Relaxed structures: W4S7Te

In W4S7Te, one S atom in 21 (site 2 of 7) was replaced by P or Cl. All runs used one cell of 36 atoms, in which the atoms and the lattice relaxed.

P substituting for S (site 2 of 7) in W4S7Te (P3m1), 1 in 21, spin-polarized, relaxed in PBE+D3(BJ) (GPAW):
{"group": "P31m", "cell": {"a": 5.543, "c": 24.31}, "sites": [["P", "1a", 0, 0, 0.9361], ["S", "1a", 0, 0, 0.3132], ["S", "1a", 0, 0, 0.4414], ["S", "1a", 0, 0, 0.8071], ["S", "2b", "1/3", "2/3", 0.3132], ["S", "2b", "1/3", "2/3", 0.4414], ["S", "2b", "1/3", "2/3", 0.8072], ["S", "2b", "1/3", "2/3", 0.9344], ["S", "3c", 0, 0.3333, 0.1961], ["S", "3c", 0, 0.3333, 0.6884], ["S", "3c", 0, 0.3333, 0.5603], ["Te", "3c", 0, 0.3325, 0.0521], ["W", "1a", 0, 0, 0.1332], ["W", "1a", 0, 0, 0.6243], ["W", "2b", "1/3", "2/3", 0.1333], ["W", "2b", "1/3", "2/3", 0.6244], ["W", "3c", 0, 0.3324, 0.8713], ["W", "3c", 0, 0.3333, 0.3774]]}
